Relaxed structures: AlB2N3

Hydrostatic pressure was applied to AlB2N3. The atoms and the lattice relaxed at each pressure.

AlB2N3 (R32), unstable to distortion according to a learned potential, relaxed in rVV10:
{"group": "R32", "cell": {"a": 4.717, "c": 19.563}, "sites": [["Al", "6c", 0, 0, 0.3139], ["B", "3a", 0, 0, 0], ["B", "9e", 0, 0.3325, 0.5], ["N", "9d", 0, 0.2958, 0], ["N", "9e", 0, 0.666, 0.5]]}

AlB2N3 (R32), at 0.5 GPa, relaxed in rVV10:
{"group": "R32", "cell": {"a": 4.712, "c": 19.278}, "sites": [["Al", "6c", 0, 0, 0.3131], ["B", "3a", 0, 0, 0], ["B", "9e", 0, 0.3324, 0.5], ["N", "9d", 0, 0.296, 0], ["N", "9e", 0, 0.666, 0.5]]}

AlB2N3 (R32), at 1 GPa, relaxed in rVV10:
{"group": "R32", "cell": {"a": 4.709, "c": 19.033}, "sites": [["Al", "6c", 0, 0, 0.3125], ["B", "3a", 0, 0, 0], ["B", "9e", 0, 0.3323, 0.5], ["N", "9d", 0, 0.2961, 0], ["N", "9e", 0, 0.6659, 0.5]]}

AlB2N3 (R32), at 2 GPa, relaxed in rVV10:
{"group": "R32", "cell": {"a": 4.701, "c": 18.622}, "sites": [["Al", "6c", 0, 0, 0.3113], ["B", "3a", 0, 0, 0], ["B", "9e", 0, 0.3321, 0.5], ["N", "9d", 0, 0.2964, 0], ["N", "9e", 0, 0.6658, 0.5]]}
